Trigonal In2B2Al3Sb7 from first principles

In2B2Al3Sb7 was derived from In2Ga2Al3Sb7 (R3m; itself made from AlSb by substitution) by replacing Ga by B.

r2SCAN: meta-GGA DFT (VASP), gave the structure
PBEsol: plane-wave DFT (VASP), relaxed for itself
PET-OMat-S: machine-learned potential, relaxed for itself

Computing times, on virtual CPUs of a shared Intel Xeon server
Method | k-points | One run
r2SCAN (VASP) | 8×8×8 | 3 min on 16 CPUs
PBEsol (VASP) | 8×8×8 | 3.3 min on 8 CPUs
HSE06 (VASP) | 4×4×4 | 33 min on 16 CPUs
PET-OMat-S | n/a | 1.3 s on 1 CPU
One run is the wall time to compute the 14-atom cell from scratch, at fixed geometry with those k-points, plus any analysis of its bands, orbitals and charges, which differs between methods.

Property | r2SCAN | PBEsol | PET-OMat-S
Formation energy (eV/atom) | 0.099 | 0.217 | 0.191
Volume per atom (Å³) | 27.81 | 27.37 | 28.35
Bulk modulus (GPa) | n/a | n/a | 50

It has no band gap in r2SCAN.

At 0 K, PET-OMat-S finds no imaginary vibration at the zone centre. In r2SCAN it is unstable against its elements.

The crystal is trigonal (R3m). Its primitive cell in extended XYZ format, in Å:
14
Lattice="-4.264 0 0 2.132 -3.6927 0 2.132 1.2309 24.7238" pbc="T T T"
Al 0 -2.462 14.219
Al 0 0 10.598
Al -2.132 -1.231 6.981
B 0 -2.462 24.376
B 0 0 21.437
In 2.132 -1.231 17.964
In 0 -2.462 3.133
Sb 0 -2.462 22.102
Sb 0 0 19.151
Sb 2.132 -1.231 15.16
Sb 0 -2.462 11.551
Sb 0 0 7.931
Sb -2.132 -1.231 4.331
Sb 0 -2.462 0.315

Al has 4 Sb at 2.64 to 2.67 Å; In has 4 Sb at 2.73 to 2.82 Å; B has 4 Sb at 2.27 to 2.55 Å.